Computed properties of CoRhAl5 (R3m)

CoRhAl5 was built from CoCuAl5 (R3m; itself made from Al by substitution) by replacing Cu by Rh.

r2SCAN: meta-GGA DFT (VASP), gave the structure
PBEsol: plane-wave DFT (VASP), relaxed for itself
PET-OMat-S: machine-learned potential, relaxed for itself

Computing times, on virtual CPUs of a shared Intel Xeon server
Method | k-points | One run
r2SCAN (VASP) | 15×15×15 | not given
PBEsol (VASP) | 15×15×15 | not given
PET-OMat-S | n/a | under 1 s on 1 CPU
PBEsol+DMFT (w2dynamics) | 14×14×14 | 12 min on 8 CPUs
One run is the wall time to compute the 7-atom cell from scratch, at fixed geometry with those k-points, plus any analysis of its bands, orbitals and charges, which differs between methods. DMFT's k-points and times are for primitive cells, which can have fewer atoms, and one run covers its bands and all the iterations of its loop.

r2SCAN tends to overstate a metal's moments. The density of states is a broadened average over interpolated bands, and can be 20% or more from the value at the Fermi level itself. The spins were started parallel, and another order may lie lower.

{"space_group": "R3m (No. 160, hexagonal axes)", "abc_angstrom": [2.827, 2.827, 43.428], "angles": [90, 90, 120], "sites": [["Al", "3a", 0, 0, 0.2904], ["Al", "3a", 0, 0, 0.57], ["Al", "3a", 0, 0, 0.1468], ["Al", "3a", 0, 0, 0.4276], ["Al", "3a", 0, 0, 0.7078], ["Co", "3a", 0, 0, 0.9993], ["Rh", "3a", 0, 0, 0.8583]]}

Property | r2SCAN | PBEsol | PET-OMat-S
Formation energy (eV/atom) | −0.315 | −0.320 | −0.320
Spin moment per atom (μB) | 0.12 | 0.07 | n/a
Volume per atom (Å³) | 14.31 | 14.34 | 14.68
Bulk modulus (GPa) | n/a | n/a | 111
Density of states at E_F (states/eV per atom) | 0.41 | 0.49 | n/a

It has no band gap in r2SCAN, and the states at the Fermi level are mainly Co d and Rh d. Dynamical mean-field theory (PBEsol+DMFT in w2dynamics; U = 7.3 eV and J = 0.88 eV on Co d; U = 4.5 eV and J = 0.67 eV on Rh d) describes the paramagnet at 600 K. Such results depend on U and J. The paramagnet is a Fermi liquid. It has a mass enhancement of 1.4 and no large unscreened d moment.

At 0 K, PET-OMat-S finds no imaginary vibration in a supercell of 28 atoms.